Relaxed structures: Li2S

Films of Li2S with (111) faces were cut to different thicknesses. Each has the bulk's composition, and bare surfaces. The in-plane lattice was held at the bulk's, and all atoms relaxed.

Li2S (Fm-3m), relaxed in PBEsol (GPAW):
{"group": "Fm-3m", "cell": {"a": 5.692}, "sites": [["Li", "8c", 0.25, 0.25, 0.25], ["S", "4a", 0, 0, 0]]}

The (111) surface of Li2S (Fm-3m), 6.6 Å film, relaxed in PBEsol (GPAW):
6
Lattice="4.0248 0 0 -2.0124 3.4856 0 0 0 17.9294" pbc="T T F"
Li 0 0 6.635
S 2.012 1.162 7.293
Li 0 2.324 8.169
Li 2.012 1.162 9.76
S 0 2.324 10.636
Li 0 0 11.294

The (111) surface of Li2S (Fm-3m), 6.6 Å film, relaxed in r2SCAN (VASP):
6
Lattice="4.0182 0 0 -2.0091 3.4799 0 0 0 17.9294" pbc="T T F"
Li 0 0 6.651
S 2.009 1.16 7.301
Li 0 2.32 8.167
Li 2.009 1.16 9.762
S 0 2.32 10.628
Li 0 0 11.278

The (111) surface of Li2S (Fm-3m), 9.9 Å film, relaxed in PBEsol (GPAW) (doubtful):
9
Lattice="4.0248 0 0 -2.0124 3.4856 0 0 0 21.2156" pbc="T T F"
Li 0 0 6.632
S 2.012 1.162 7.292
Li 0 2.324 8.156
Li 2.012 1.162 9.775
S 0 2.324 10.608
Li 0 0 11.441
Li 0 2.324 13.06
S 0 0 13.923
Li 2.012 1.162 14.584

The (111) surface of Li2S (Fm-3m), 13.1 Å film, relaxed in PBEsol (GPAW) (doubtful):
12
Lattice="4.0248 0 0 -2.0124 3.4856 0 0 0 24.5018" pbc="T T F"
Li 0 0 6.63
S 2.012 1.162 7.29
Li 0 2.324 8.154
Li 2.012 1.162 9.772
S 0 2.324 10.607
Li 0 0 11.428
Li 0 2.324 13.074
S 0 0 13.895
Li 2.012 1.162 14.73
Li 0 0 16.347
S 2.012 1.162 17.212
Li 0 2.324 17.872

The (111) surface of Li2S (Fm-3m), 16.4 Å film, relaxed in PBEsol (GPAW) (doubtful):
15
Lattice="4.0248 0 0 -2.0124 3.4856 0 0 0 27.7881" pbc="T T F"
Li 0 0 6.628
S 2.012 1.162 7.288
Li 0 2.324 8.152
Li 2.012 1.162 9.77
S 0 2.324 10.605
Li 0 0 11.426
Li 0 2.324 13.072
S 0 0 13.894
Li 2.012 1.162 14.716
Li 0 0 16.362
S 2.012 1.162 17.183
Li 0 2.324 18.018
Li 2.012 1.162 19.636
S 0 2.324 20.5
Li 0 0 21.16
